Relaxed structures: CuGe2Sn3O6

In CuGe2Sn3O6, every Sn atom was replaced by Zn or Pb. Each began in the structure of CuGe2Sn3O6, and the atoms and the lattice relaxed within its symmetry.

CuGe2Zn3O6 (P4mm), held on the lattice of CuGe2Sn3O6, spin-polarized, relaxed in rev-vdW-DF2 (VASP):
{"group": "P4mm", "cell": {"a": 3.769, "c": 13.626}, "sites": [["Cu", "1b", 0.5, 0.5, 0.9342], ["Ge", "1a", 0, 0, 0.4057], ["Ge", "1b", 0.5, 0.5, 0.2582], ["O", "2c", 0, 0.5, 0.3316], ["O", "2c", 0, 0.5, 0.703], ["O", "2c", 0, 0.5, 0.9593], ["Zn", "1a", 0, 0, 0.7456], ["Zn", "1a", 0, 0, 0.9997], ["Zn", "1b", 0.5, 0.5, 0.6687]]}
